TiSn2S4Se2 (P3m1)

TiSn2S4Se2 was modelled from VSn2S4Se2 (P3m1; itself made from SnS2 by substitution) by replacing V by Ti.

PBE+D3(BJ): plane-wave DFT, gave the structure
HSEsol: hybrid DFT, at the PBE+D3(BJ) geometry

Computing times, on virtual CPUs of a shared Intel Xeon (Granite Rapids) server
Method | k-points | One run
PBE+D3(BJ) | 11×11×2 | 1.8 min on 1 CPU
HSEsol | 6×6×1 | 4.7 min on 1 CPU
One run is the wall time to compute the 9-atom cell from scratch, at fixed geometry with those k-points, plus any analysis of its bands, orbitals and charges, which differs between methods.

The formation energy's elemental references include the S8 molecule.

The crystal is trigonal (P3m1). Its primitive cell in extended XYZ format, in Å:
9
Lattice="1.8148 0 3.1433 1.8148 0 -3.1433 0 17.4833 0" pbc="T T T"
S 1.815 4.423 1.048
S 1.815 7.412 -1.048
S 1.815 13.028 -1.048
S 1.815 15.819 1.048
Ti 0 11.779 0
Se 1.815 1.489 -1.048
Se 1.815 10.228 1.048
Sn 0 17.317 0
Sn 0 5.92 0

Ti has 3 S at 2.44 and 3 Se at 2.61 Å.

Method | Band gap (eV) | Formation energy (eV/atom) | Volume per atom (Å³)
PBE+D3(BJ) | 0.14 | −0.728 | 22.16
HSEsol | 0.75 | n/a | n/a